Relaxed structures: Sc6FeZn5

In Sc6FeZn5, every Fe atom was replaced by Co or Ni. Each began in the structure of Sc6FeZn5, and the atoms and the lattice relaxed within its symmetry.

Sc6FeZn5 (Immm), relaxed in PBEsol (VASP):
{"group": "Immm", "cell": {"a": 4.591, "b": 6.614, "c": 13.718}, "sites": [["Fe", "2b", 0, 0.5, 0.5], ["Sc", "4g", 0, 0.2326, 0], ["Sc", "8l", 0, 0.2605, 0.3409], ["Zn", "2c", 0, 0, 0.5], ["Zn", "4i", 0, 0, 0.1735], ["Zn", "4j", 0, 0.5, 0.1667]]}

Sc6CoZn5 (Immm), relaxed in PBEsol (VASP):
{"group": "Immm", "cell": {"a": 4.598, "b": 6.596, "c": 13.746}, "sites": [["Co", "2b", 0, 0.5, 0.5], ["Sc", "4g", 0, 0.2341, 0], ["Sc", "8l", 0, 0.2595, 0.34], ["Zn", "2c", 0, 0, 0.5], ["Zn", "4i", 0, 0, 0.1751], ["Zn", "4j", 0, 0.5, 0.1669]]}

Sc6NiZn5 (Immm), relaxed in PBEsol (VASP):
{"group": "Immm", "cell": {"a": 4.627, "b": 6.554, "c": 13.859}, "sites": [["Ni", "2b", 0, 0.5, 0.5], ["Sc", "4g", 0, 0.2384, 0], ["Sc", "8l", 0, 0.2567, 0.3382], ["Zn", "2c", 0, 0, 0.5], ["Zn", "4i", 0, 0, 0.1739], ["Zn", "4j", 0, 0.5, 0.1674]]}
